Crystal record: HfVGe2 (Pmmm)

This crystal was modelled from HfTiGe2 (Pmm2; itself made from TiSi by substitution) by replacing Ti by V.

Structure relaxed by PBEsol in the program VASP. Relaxed separately: the machine-learned potential MACE-MPA-0.

Computing times, on virtual CPUs of a shared server
Method | k-points | One run
PBEsol (VASP) | 10×5×8 | 3.1 min on 4 CPUs
MACE-MPA-0 | n/a | under 1 s on 1 CPU
One run is the wall time to compute the 8-atom cell from scratch, at fixed geometry with those k-points, plus any analysis of its bands, orbitals and charges, which differs between methods.

A machine-learned potential finds that this structure, once disturbed, distorts and gains at least 31 meV per atom. The density of states is a broadened average over interpolated bands, and can be 20% or more from the value at the Fermi level itself.

data_HfVGe2
_symmetry_space_group_name_H-M 'Pmmm'
_symmetry_Int_Tables_number 47
_cell_length_a 3.634
_cell_length_b 3.831
_cell_length_c 4.617
_cell_angle_alpha 90
_cell_angle_beta 90
_cell_angle_gamma 90
loop_
_atom_site_label
_atom_site_fract_x
_atom_site_fract_y
_atom_site_fract_z
V1 0.5 0 0.5
Ge1 0 0.5 0.5
Ge2 0.5 0.5 0
Hf1 0 0 0

Property | Method and value
Formation energy (eV/atom) | PBEsol gives −0.293, MACE-MPA-0 gives −0.205
Volume per atom (Å³) | PBEsol gives 16.07, MACE-MPA-0 gives 16.98
Bulk modulus (GPa) | MACE-MPA-0 gives 123
Density of states within 0.4 eV of E_F (states/eV per atom) | PBEsol gives 0.73

It has no band gap in PBEsol, and the states at the Fermi level are mainly V d.

At 0 K, MACE-MPA-0 finds it unstable, with imaginary vibration at the zone centre (down to 82i cm⁻¹).